Relaxed structures: Ti5Ge2Sb

One point defect at a time was put into Ti5Ge2Sb: Ge-on-Ti antisite (11-fold site); Ge vacancy; Ti interstitial. The perfect cell has 32 atoms. Its lattice was held, and the atoms relaxed.

Ti5Ge2Sb (I4/mcm), relaxed in r2SCAN:
{"group": "I4/mcm", "cell": {"a": 6.708, "c": 12.006}, "sites": [["Ge", "8h", 0.1398, 0.3602, 0], ["Sb", "4a", 0, 0, 0.25], ["Ti", "4c", 0, 0, 0], ["Ti", "16l", 0.1585, 0.3415, 0.3517]]}

Ti5Ge2Sb (I4/mcm), relaxed in r2SCAN+D3(BJ)-ATM:
{"group": "I4/mcm", "cell": {"a": 6.685, "c": 11.937}, "sites": [["Ge", "8h", 0.1399, 0.3601, 0], ["Sb", "4a", 0, 0, 0.25], ["Ti", "4c", 0, 0, 0], ["Ti", "16l", 0.158, 0.342, 0.3512]]}

A neutral Ge-on-Ti antisite (11-fold site) in Ti5Ge2Sb (I4/mcm), 32-atom cell, relaxed in r2SCAN:
32
Lattice="-3.3542 3.3542 6.0031 3.3542 -3.3542 6.0031 6.7085 6.7085 0" pbc="T T T"
Ti 4.521 5.649 1.718
Ti 2.327 1.06 1.766
Sb 0.036 0.012 2.994
Sb 3.45 3.333 2.98
Ti 2.253 5.607 4.059
Ti 5.674 4.432 4.195
Ti 4.427 7.781 4.18
Ti 2.326 -1.028 4.259
Ti 4.453 1.099 4.254
Ti 1.136 2.234 4.304
Ge 7.631 4.277 5.947
Ge 4.282 5.794 5.921
Ge 2.439 7.636 5.921
Ge 4.294 -0.902 6.037
Ti 0.022 0.016 5.993
Ge 2.452 0.94 6.037
Ge -0.928 2.427 5.98
Ti 3.36 3.379 5.97
Ge 0.951 4.305 5.97
Ge 5.769 2.415 6.095
Ti 2.22 -1.134 7.724
Ti 5.649 4.521 7.721
Ti 2.305 5.659 7.727
Ti 4.428 7.782 7.75
Ti 1.06 2.327 7.77
Ge 3.974 0.62 8.38
Sb 0.012 0.036 8.997
Sb 3.333 3.45 8.983
Ti 4.432 5.674 10.199
Ti 2.234 1.136 10.307
Ti 0.016 0.022 11.996
Ti 3.379 3.36 11.973

A neutral Ge-on-Ti antisite (11-fold site) in Ti5Ge2Sb (I4/mcm), 32-atom cell, relaxed in PBEsol (doubtful: it relaxed to a cell whose proportions differ from the given one's by over 8%):
32
Lattice="-3.3328 3.3328 5.9318 3.3328 -3.3328 5.9318 6.6656 6.6656 0" pbc="T T T"
Ti 2.316 1.049 1.745
Ti 4.494 5.615 1.709
Sb 3.423 3.31 2.942
Sb 0.041 0.01 2.963
Ti 2.242 5.575 4.01
Ti 5.638 4.394 4.145
Ti 4.4 7.733 4.126
Ti 2.314 -1.019 4.21
Ti 4.425 1.093 4.201
Ti 1.121 2.227 4.242
Ge 4.257 5.754 5.85
Ge 2.421 7.59 5.85
Ti 0.02 0.014 5.923
Ge -0.925 2.408 5.908
Ti 3.334 3.36 5.896
Ge 7.581 4.248 5.883
Ge 0.946 4.279 5.893
Ge 4.271 -0.903 5.963
Ge 2.43 0.939 5.963
Ge 5.713 2.38 6.061
Ti 2.211 -1.122 7.642
Ti 5.615 4.494 7.641
Ti 2.292 5.625 7.637
Ti 1.049 2.316 7.677
Ti 4.397 7.729 7.661
Ge 3.977 0.644 8.241
Sb 0.01 0.041 8.894
Sb 3.31 3.423 8.874
Ti 4.394 5.638 10.077
Ti 2.227 1.121 10.174
Ti 3.36 3.334 11.827
Ti 0.014 0.02 11.855

A neutral Ge-on-Ti antisite (11-fold site) in Ti5Ge2Sb (I4/mcm), 32-atom cell, relaxed in r2SCAN+D3(BJ)-ATM:
32
Lattice="-3.3427 3.3427 5.9684 3.3427 -3.3427 5.9684 6.6854 6.6854 0" pbc="T T T"
Ti 4.503 5.633 1.717
Ti 2.322 1.054 1.762
Sb 0.037 0.012 2.978
Sb 3.435 3.323 2.963
Ti 2.249 5.592 4.027
Ti 2.319 -1.024 4.228
Ti 4.436 1.093 4.225
Ti 5.656 4.414 4.168
Ti 4.409 7.752 4.152
Ti 1.13 2.229 4.273
Ge -0.925 2.418 5.945
Ti 3.349 3.367 5.937
Ge 0.949 4.291 5.932
Ge 7.605 4.263 5.914
Ge 4.267 5.772 5.888
Ge 2.429 7.61 5.888
Ge 4.279 -0.902 6.003
Ti 0.02 0.015 5.959
Ge 2.441 0.936 6.003
Ge 5.748 2.405 6.065
Ti 2.213 -1.13 7.685
Ti 1.054 2.322 7.73
Ti 5.633 4.503 7.685
Ti 2.297 5.64 7.689
Ti 4.412 7.755 7.709
Ge 3.969 0.627 8.314
Sb 0.012 0.037 8.946
Sb 3.323 3.435 8.931
Ti 4.414 5.656 10.136
Ti 2.229 1.13 10.242
Ti 0.015 0.02 11.927
Ti 3.367 3.349 11.905

A neutral Ge vacancy in Ti5Ge2Sb (I4/mcm), 32-atom cell, relaxed in r2SCAN:
{"group": "Cmm2", "cell": {"a": 9.487, "b": 12.006, "c": 9.487}, "sites": [["Ge", "2a", 0, 0, 0.6101], ["Ge", "2a", 0, 0, 0.8947], ["Ge", "2b", 0, 0.5, 0.3836], ["Ge", "4d", 0.1398, 0.5, 0.7505], ["Ge", "4d", 0.1421, 0, 0.2487], ["Sb", "4c", 0.25, 0.25, 0.0013], ["Sb", "4c", 0.25, 0.25, 0.5009], ["Ti", "4d", 0.2417, 0.5, 0.0024], ["Ti", "4d", 0.25, 0, 0.5005], ["Ti", "4e", 0, 0.1484, 0.4068], ["Ti", "4e", 0, 0.1509, 0.0921], ["Ti", "4e", 0, 0.3459, 0.8954], ["Ti", "4e", 0, 0.3526, 0.5915], ["Ti", "8f", 0.1565, 0.351, 0.2528], ["Ti", "8f", 0.1568, 0.1487, 0.7525]]}

A neutral Ge vacancy in Ti5Ge2Sb (I4/mcm), 32-atom cell, relaxed in PBEsol (doubtful: it relaxed to a cell whose proportions differ from the given one's by over 8%):
{"group": "Cmm2", "cell": {"a": 9.427, "b": 11.864, "c": 9.427}, "sites": [["Ge", "2a", 0, 0, 0.6102], ["Ge", "2a", 0, 0, 0.8954], ["Ge", "2b", 0, 0.5, 0.3841], ["Ge", "4d", 0.14, 0.5, 0.7503], ["Ge", "4d", 0.142, 0, 0.2488], ["Sb", "4c", 0.25, 0.25, 0.001], ["Sb", "4c", 0.25, 0.25, 0.5006], ["Ti", "4d", 0.2403, 0.5, 0.0029], ["Ti", "4d", 0.2499, 0.5, 0.5003], ["Ti", "4e", 0, 0.1485, 0.407], ["Ti", "4e", 0, 0.1515, 0.0927], ["Ti", "4e", 0, 0.3462, 0.8965], ["Ti", "4e", 0, 0.3524, 0.5914], ["Ti", "8f", 0.1558, 0.3508, 0.2521], ["Ti", "8f", 0.1568, 0.149, 0.7523]]}

A neutral Ge vacancy in Ti5Ge2Sb (I4/mcm), 32-atom cell, relaxed in r2SCAN+D3(BJ)-ATM:
{"group": "Cmm2", "cell": {"a": 9.455, "b": 11.937, "c": 9.455}, "sites": [["Ge", "2a", 0, 0, 0.6101], ["Ge", "2a", 0, 0, 0.8948], ["Ge", "2b", 0, 0.5, 0.3841], ["Ge", "4d", 0.1399, 0.5, 0.7506], ["Ge", "4d", 0.1419, 0, 0.2489], ["Sb", "4c", 0.25, 0.25, 0.0011], ["Sb", "4c", 0.25, 0.25, 0.5005], ["Ti", "4d", 0.2414, 0.5, 0.0026], ["Ti", "4d", 0.2499, 0, 0.5006], ["Ti", "4e", 0, 0.1486, 0.4068], ["Ti", "4e", 0, 0.1512, 0.0923], ["Ti", "4e", 0, 0.3462, 0.8961], ["Ti", "4e", 0, 0.3521, 0.5921], ["Ti", "8f", 0.156, 0.3512, 0.2523], ["Ti", "8f", 0.1566, 0.1491, 0.7522]]}

A neutral Ti interstitial in Ti5Ge2Sb (I4/mcm), 32-atom cell, relaxed in r2SCAN:
33
Lattice="-3.3542 3.3542 6.0031 3.3542 -3.3542 6.0031 6.7085 6.7085 0" pbc="T T T"
Ti 3.316 3.333 0.019
Ti 4.686 5.571 1.49
Ti 2.183 1.126 1.833
Sb 3.367 3.366 2.971
Sb 6.711 6.703 2.966
Ti 2.881 6.235 3.168
Ti 2.304 -1.051 4.148
Ti 5.677 4.393 4.123
Ti 4.633 7.987 4.226
Ti 4.466 1.112 4.26
Ti 1.015 2.298 4.268
Ti 1.801 5.155 4.484
Ge 4.194 5.801 5.727
Ge 2.447 7.549 5.727
Ge 7.661 4.307 5.886
Ti 6.695 6.703 5.95
Ge 4.265 -0.946 5.972
Ge 2.409 0.91 5.972
Ge 5.802 2.447 6.044
Ti 3.333 3.316 6.022
Ge -0.936 2.419 6.131
Ge 0.804 4.159 6.345
Ti 5.571 4.686 7.494
Ti 2.271 -1.084 7.707
Ti 2.346 5.7 7.738
Ti 4.356 7.711 7.719
Ti 4.361 1.007 7.787
Ti 1.126 2.183 7.836
Sb 3.366 3.367 8.975
Sb 6.703 6.711 8.969
Ti 4.393 5.677 10.126
Ti 2.298 1.015 10.271
Ti 6.703 6.695 11.953

A neutral Ti interstitial in Ti5Ge2Sb (I4/mcm), 32-atom cell, relaxed in PBEsol (doubtful: it relaxed to a cell whose proportions differ from the given one's by over 8%):
33
Lattice="-3.3328 3.3328 5.9318 3.3328 -3.3328 5.9318 6.6656 6.6656 0" pbc="T T T"
Ti 3.297 3.311 0.017
Ti 4.657 5.546 1.471
Ti 2.164 1.12 1.819
Sb 3.341 3.347 2.94
Sb 6.667 6.66 2.936
Ti 2.867 6.2 3.093
Ti 2.291 -1.041 4.092
Ti 5.643 4.359 4.067
Ti 4.434 1.102 4.201
Ti 1.005 2.285 4.219
Ti 4.597 7.93 4.174
Ti 1.798 5.131 4.444
Ge 4.169 5.759 5.654
Ge 2.427 7.502 5.654
Ge 7.617 4.284 5.811
Ge 4.237 -0.942 5.9
Ge 2.391 0.904 5.9
Ti 3.311 3.297 5.949
Ti 6.648 6.659 5.881
Ge 5.762 2.43 5.97
Ge -0.932 2.4 6.065
Ge 0.802 4.134 6.284
Ti 5.546 4.657 7.403
Ti 2.256 -1.077 7.618
Ti 4.324 7.657 7.634
Ti 4.334 1.001 7.692
Ti 2.335 5.668 7.655
Ti 1.12 2.164 7.751
Sb 3.347 3.341 8.872
Sb 6.66 6.667 8.868
Ti 4.359 5.643 9.999
Ti 2.285 1.005 10.151
Ti 6.659 6.648 11.813

A neutral Ti interstitial in Ti5Ge2Sb (I4/mcm), 32-atom cell, relaxed in r2SCAN+D3(BJ)-ATM:
33
Lattice="-3.3427 3.3427 5.9684 3.3427 -3.3427 5.9684 6.6854 6.6854 0" pbc="T T T"
Ti 3.305 3.322 0.019
Ti 4.672 5.552 1.483
Ti 2.177 1.12 1.828
Sb 6.687 6.681 2.95
Sb 3.354 3.353 2.955
Ti 2.87 6.212 3.14
Ti 2.297 -1.046 4.121
Ti 5.658 4.378 4.096
Ti 4.448 1.105 4.229
Ti 1.011 2.291 4.241
Ti 4.614 7.957 4.198
Ti 1.797 5.14 4.458
Ge 4.18 5.782 5.692
Ge 2.439 7.522 5.692
Ge 4.25 -0.943 5.938
Ge 2.4 0.908 5.938
Ge 7.635 4.292 5.854
Ti 6.672 6.679 5.916
Ge 5.782 2.439 6.01
Ti 3.322 3.305 5.987
Ge -0.933 2.41 6.095
Ge 0.802 4.145 6.31
Ti 5.552 4.672 7.451
Ti 2.264 -1.078 7.664
Ti 4.344 1.002 7.744
Ti 2.338 5.681 7.699
Ti 4.341 7.684 7.679
Ti 1.12 2.177 7.796
Sb 3.353 3.354 8.924
Sb 6.681 6.687 8.918
Ti 4.378 5.658 10.065
Ti 2.291 1.011 10.209
Ti 6.679 6.672 11.884
